Relaxed structures: In3P2As

One point defect at a time was put into In3P2As: P vacancy (site 1 of 3); P vacancy (site 2 of 3); P-on-In antisite (site 1 of 3). The perfect cell has 36 atoms. Its lattice was held, and the atoms relaxed.

In3P2As (C2), relaxed in r2SCAN:
{"group": "C2", "cell": {"a": 13.359, "b": 5.97, "c": 8.451, "beta": 108.46}, "sites": [["As", "4c", 0.1661, 0.2497, 0.8313], ["In", "4c", 0.0029, 0.9953, 0.2523], ["In", "4c", 0.1636, 0.4981, 0.0863], ["In", "4c", 0.1659, 0.5068, 0.5788], ["P", "2a", 0, 0.7504, 0], ["P", "2b", 0, 0.7508, 0.5], ["P", "4c", 0.1666, 0.2498, 0.3354]]}

In3P2As (C2), relaxed in r2SCAN+D4:
{"group": "C2", "cell": {"a": 13.313, "b": 5.946, "c": 8.426, "beta": 108.38}, "sites": [["As", "4c", 0.1662, 0.2496, 0.8313], ["In", "4c", 0.003, 0.9952, 0.2523], ["In", "4c", 0.1636, 0.4981, 0.0862], ["In", "4c", 0.1659, 0.5068, 0.5788], ["P", "2a", 0, 0.7505, 0], ["P", "2b", 0, 0.7508, 0.5], ["P", "4c", 0.1666, 0.2498, 0.3354]]}

A neutral P vacancy (site 1 of 3) in In3P2As (C2), 36-atom cell, relaxed in r2SCAN:
35
Lattice="4.0055 -2.9849 8.0152 -2.6738 5.9694 8.0168 -6.6794 -8.9544 0.0019" pbc="T T T"
As -2.714 -4.464 1.35
In -0.641 -0.003 2.007
P -5.331 -7.491 2.705
In -3.306 -2.919 3.389
P -1.313 -1.469 4.018
In -6.043 -5.962 4.664
In 0.621 -3.004 4.69
P -4.005 -10.48 5.304
P -4.081 -4.433 5.339
In -2.285 -6.175 6.017
In -2.027 -0.03 6.012
As -0.153 -4.609 6.68
As 0.036 1.471 6.701
As -6.782 -1.36 6.815
In -4.332 -8.716 7.188
In -4.698 -2.956 7.373
P -2.682 -1.49 8.028
P -2.67 4.474 8.009
In -0.659 -2.951 8.677
In -0.703 2.973 8.72
In -1.008 -8.701 8.853
As 1.441 -1.37 9.223
As -5.187 -4.642 9.337
In -3.042 -6.217 9.975
In -3.341 -0.03 10.042
P -1.294 -4.437 10.71
P -1.364 1.485 10.718
In -5.973 -3.057 11.314
In 0.676 0.024 11.34
P -4.004 -7.464 12.018
P -4.04 -1.53 12.018
In -2.025 -2.961 12.706
P 0.017 -1.493 13.324
In -4.686 -5.974 14.012
In -0.644 -0.004 15.325

A neutral P vacancy (site 1 of 3) in In3P2As (C2), 36-atom cell, relaxed in PBEsol (doubtful: it relaxed to a cell whose proportions differ from the given one's by over 8%):
35
Lattice="3.987 -2.9687 7.9817 -2.6617 5.9381 7.9838 -6.6483 -8.9065 0.0014" pbc="T T T"
As -2.718 -4.448 1.337
In -0.641 -0.004 1.997
P -5.308 -7.451 2.69
In -3.291 -2.906 3.374
P -1.307 -1.462 4
In -6.015 -5.934 4.646
In 0.618 -2.985 4.675
P -3.986 -10.419 5.286
P -4.065 -4.408 5.32
In -2.286 -6.151 6.008
In -2.014 -0.031 5.989
As -0.16 -4.592 6.653
As 0.054 1.452 6.681
As -6.755 -1.345 6.795
In -4.263 -8.647 7.163
In -4.679 -2.938 7.346
P -2.67 -1.48 7.999
P -2.658 4.452 7.971
In -0.653 -2.933 8.641
In -0.703 2.956 8.682
In -1.041 -8.643 8.811
As 1.441 -1.352 9.171
As -5.158 -4.624 9.301
In -3.019 -6.194 9.918
In -3.332 -0.028 10.006
P -1.288 -4.413 10.663
P -1.36 1.48 10.677
In -5.946 -3.039 11.266
In 0.673 0.024 11.289
P -3.982 -7.424 11.959
P -4.025 -1.519 11.976
In -2.018 -2.946 12.653
P 0.021 -1.486 13.265
In -4.661 -5.942 13.945
In -0.64 -0.005 15.259

A neutral P vacancy (site 2 of 3) in In3P2As (C2), 36-atom cell, relaxed in r2SCAN:
35
Lattice="4.0055 -2.9849 8.0152 -2.6738 5.9694 8.0168 -6.6794 -8.9544 0.0019" pbc="T T T"
In -4.676 -6.04 0.554
As -2.706 -4.461 1.297
In -0.649 -0.053 2.045
P -5.323 -7.491 2.624
In -3.617 -2.994 3.287
P -1.517 -1.533 3.972
In -5.985 -5.985 4.634
In 0.539 -2.935 4.728
P -4.041 -10.467 5.318
P -3.998 -4.516 5.328
In -1.98 -6.002 6.028
In -2.07 -0.043 5.996
As -6.596 -1.45 6.426
As -0.019 1.465 6.678
As -0.089 -4.378 6.894
In -4.654 -9 7.33
In -4.651 -3.01 7.315
P -2.65 -7.505 8.007
P -2.624 4.49 8.021
P -2.722 -1.476 8.053
In -0.655 2.977 8.758
In -0.894 -2.981 9.135
As -5.17 -4.54 9.405
As 1.314 -1.507 9.406
In -3.343 0.023 10.048
In -2.986 -6.017 10.103
P -1.369 1.523 10.773
In -5.997 -2.974 11.371
In 0.699 0.096 11.39
P -3.943 -7.443 12.027
P -4.011 -1.472 12.014
In -1.873 -2.898 12.28
P 0.011 -1.44 13.327
In -4.687 -5.979 13.998
In -0.644 0.055 15.327

A neutral P vacancy (site 2 of 3) in In3P2As (C2), 36-atom cell, relaxed in PBEsol (doubtful: it relaxed to a cell whose proportions differ from the given one's by over 8%):
35
Lattice="3.987 -2.9687 7.9817 -2.6617 5.9381 7.9838 -6.6483 -8.9065 0.0014" pbc="T T T"
In -4.657 -6.008 0.546
As -2.696 -4.435 1.292
In -0.647 -0.054 2.037
P -5.298 -7.451 2.609
In -3.621 -2.966 3.269
P -1.522 -1.528 3.952
In -5.956 -5.949 4.61
In 0.528 -2.916 4.711
P -4.024 -10.412 5.293
P -3.976 -4.49 5.302
In -1.968 -5.972 6.004
In -2.063 -0.046 5.971
As -6.563 -1.439 6.389
As -0.02 1.459 6.649
As -0.092 -4.347 6.877
In -4.632 -8.953 7.299
In -4.634 -2.999 7.286
P -2.641 -7.459 7.981
P -2.713 -1.472 8.022
P -2.609 4.465 7.987
In -0.65 2.961 8.728
In -0.909 -2.982 9.119
As -5.132 -4.526 9.371
As 1.298 -1.508 9.365
In -3.326 0.021 10.01
In -2.923 -5.959 10.071
P -1.364 1.515 10.735
In -5.97 -2.96 11.318
In 0.702 0.101 11.339
P -3.917 -7.392 11.966
P -3.992 -1.468 11.966
In -1.859 -2.889 12.215
P 0.012 -1.431 13.266
In -4.667 -5.949 13.936
In -0.64 0.056 15.259

A neutral P-on-In antisite (site 1 of 3) in In3P2As (C2), 36-atom cell, relaxed in r2SCAN:
36
Lattice="4.0055 -2.9849 8.0152 -2.6738 5.9694 8.0168 -6.6794 -8.9544 0.0019" pbc="T T T"
In -4.733 -6.041 0.726
As -2.71 -4.458 1.338
In -0.647 -0.026 2.018
P -5.33 -7.519 2.716
In -3.355 -2.863 3.33
P -1.335 -1.459 4.013
In 0.673 -2.921 4.599
In -5.931 -5.962 4.654
P -3.819 -4.51 5.262
P -3.989 -10.461 5.367
P -2.063 -5.942 5.873
In -2.007 0.011 6.001
As -0.174 -4.545 6.525
As -6.66 -1.54 6.666
As 0.05 1.503 6.698
In -4.564 -3.036 7.307
In -4.584 -8.977 7.389
P -2.684 -1.451 8.009
P -2.739 4.459 8.018
P -2.646 -7.529 8.102
In -0.812 -3.056 8.677
In -0.712 3.024 8.704
As 1.278 -1.577 9.334
As -5.302 -4.457 9.405
In -3.298 0.058 10.013
In -3.317 -6.084 10.067
P -1.431 -4.451 10.731
P -1.297 1.511 10.692
In 0.692 0.006 11.363
In -5.986 -2.925 11.463
P -3.978 -7.511 12.078
P -4.045 -1.274 12.102
In -2.051 -2.888 12.704
P 0.003 -1.492 13.332
In -4.714 -6.033 14.031
In -0.705 -0.026 15.296

A neutral P-on-In antisite (site 1 of 3) in In3P2As (C2), 36-atom cell, relaxed in PBEsol (doubtful: it relaxed to a cell whose proportions differ from the given one's by over 8%):
36
Lattice="3.987 -2.9687 7.9817 -2.6617 5.9381 7.9838 -6.6483 -8.9065 0.0014" pbc="T T T"
In -4.7 -5.987 0.696
As -2.684 -4.443 1.351
In -0.636 -0.028 2.01
P -5.314 -7.447 2.688
In -3.338 -2.875 3.351
P -1.331 -1.456 4.001
In -5.919 -5.902 4.627
In 0.646 -2.935 4.597
P -3.989 -10.416 5.329
P -3.843 -4.488 5.285
P -2.063 -5.971 5.928
In -2.006 0.001 5.985
As -0.162 -4.551 6.544
As -6.637 -1.527 6.628
As 0.036 1.504 6.658
In -4.561 -8.907 7.313
In -4.559 -3.009 7.281
P -2.606 -7.412 7.972
P -2.676 -1.448 7.992
P -2.713 4.443 7.977
In -0.783 -3.022 8.641
In -0.72 2.995 8.676
As 1.302 -1.537 9.283
As -5.299 -4.427 9.362
In -3.29 -6.002 9.993
In -3.292 0.021 10.012
P -1.389 -4.429 10.678
P -1.307 1.489 10.657
In 0.687 0.013 11.316
In -5.971 -2.905 11.408
P -3.96 -7.448 11.98
P -4.02 -1.331 12.085
In -2.023 -2.887 12.636
P 0.009 -1.483 13.275
In -4.695 -5.997 13.949
In -0.677 -0.032 15.248

A neutral P-on-In antisite (site 1 of 3) in In3P2As (C2), 36-atom cell, relaxed in r2SCAN+D4:
36
Lattice="3.997 -2.9728 7.9976 -2.6597 5.9456 7.9951 -6.6567 -8.9185 -0.0025" pbc="T T T"
In -4.714 -6.021 0.723
As -2.7 -4.439 1.335
In -0.643 -0.025 2.013
P -5.309 -7.491 2.708
In -3.345 -2.846 3.318
P -1.329 -1.452 4.003
In -5.905 -5.936 4.638
In 0.673 -2.909 4.588
P -3.801 -4.49 5.243
P -3.972 -10.42 5.352
P -2.055 -5.92 5.859
In -1.995 0.014 5.986
As -0.173 -4.529 6.507
As -6.632 -1.536 6.644
As 0.056 1.499 6.682
In -4.542 -3.026 7.283
In -4.561 -8.939 7.367
P -2.671 -1.444 7.987
P -2.727 4.44 7.997
P -2.626 -7.497 8.078
In -0.806 -3.045 8.652
In -0.704 3.014 8.682
As 1.278 -1.573 9.309
As -5.277 -4.438 9.378
In -3.3 -6.061 10.039
In -3.28 0.059 9.986
P -1.424 -4.43 10.704
P -1.285 1.505 10.665
In 0.697 0.004 11.334
In -5.955 -2.914 11.432
P -3.956 -7.483 12.046
P -4.023 -1.267 12.069
In -2.039 -2.873 12.672
P 0.011 -1.486 13.298
In -4.689 -6.01 13.994
In -0.696 -0.026 15.257
